Relaxed structures: Ti4CN3

One point defect at a time was put into Ti4CN3: Ti vacancy (next to 6 N); Ti vacancy (next to 2 C and 4 N). The perfect cell has 32 atoms. Its lattice was held, and the atoms relaxed.

A neutral Ti vacancy (next to 6 N) in Ti4CN3 (Pm-3m), 32-atom cell, relaxed in PBEsol (VASP):
{"group": "Im-3m", "cell": {"a": 8.453}, "sites": [["C", "8c", 0.25, 0.25, 0.25], ["N", "12d", 0, 0.25, 0.5], ["N", "12e", 0, 0, 0.2566], ["Ti", "6b", 0, 0, 0.5], ["Ti", "24h", 0, 0.2465, 0.2465]]}

A neutral Ti vacancy (next to 2 C and 4 N) in Ti4CN3 (Pm-3m), 32-atom cell, relaxed in PBEsol (VASP):
{"group": "I4/mmm", "cell": {"a": 8.453, "c": 8.453}, "sites": [["C", "4d", 0, 0.5, 0.25], ["C", "4e", 0, 0, 0.2458], ["N", "8f", 0.25, 0.25, 0.25], ["N", "8i", 0, 0.2506, 0], ["N", "8j", 0, 0.2557, 0.5], ["Ti", "2a", 0, 0, 0], ["Ti", "4c", 0, 0.5, 0], ["Ti", "8h", 0.2441, 0.2441, 0.5], ["Ti", "16n", 0, 0.2471, 0.253]]}
